Computed properties of CaLiIn5 (P4/mmm)

This crystal was derived from CaZnIn5 (P4/mmm) by replacing Zn by Li.

Structure relaxed by r2SCAN in our DFT code. Relaxed separately: PBEsol (our DFT code), the machine-learned potential PET-MAD-S 1.6 and AM05 (VASP).

Computing times, on virtual CPUs of a shared AMD EPYC server
Method | k-points | One run
r2SCAN (our DFT code) | 7×7×5 | 37 s on 1 CPU
PBEsol (our DFT code) | 7×7×5 | 25 s on 1 CPU
AM05 (VASP) | 7×7×5 | not given
MS1 (VASP) | 7×7×5 | not given
rSCAN (GPAW) | 7×7×5 | not given
HSE06 (our DFT code) | 6×6×4 | 58 s on 4 CPUs
PET-MAD-S 1.6 | n/a | under 1 s on 1 CPU
One run is the wall time to compute the 7-atom cell from scratch, at fixed geometry with those k-points, plus any analysis of its bands, orbitals and charges, which differs between methods.

The density of states is a broadened average over interpolated bands, and can be 20% or more from the value at the Fermi level itself.

Property | r2SCAN | PBEsol | PET-MAD-S 1.6 | AM05
Formation energy (eV/atom) | −0.312 | −0.265 | −0.300 | −0.245
Volume per atom (Å³) | 24.63 | 23.88 | 24.48 | 24.02
Bulk modulus (GPa) | n/a | 40 | 36 | n/a
Density of states at E_F (states/eV per atom) | 0.45 | 0.47 | n/a | 0.48
Highest phonon at Γ (cm⁻¹) | n/a | 354 | 361 | n/a

It has no band gap in r2SCAN, and the states at the Fermi level are mainly In p. It has none in HSE06 either.

At 0 K, PBEsol in the program VASP finds no imaginary vibration at the zone centre, though PET-MAD-S 1.6 finds it unstable, with imaginary vibration in a supercell of 56 atoms (down to 28i cm⁻¹).

The crystal is tetragonal (P4/mmm). Its primitive cell in POSCAR format:
CaLiIn5
1.0
4.7924 0 0
0 4.7924 0
0 0 7.5078
Ca Li In
1 1 5
Direct
0 0 0
0 0 0.5
0.5 0.5 0
0 0.5 0.2958
0 0.5 0.7042
0.5 0 0.2958
0.5 0 0.7042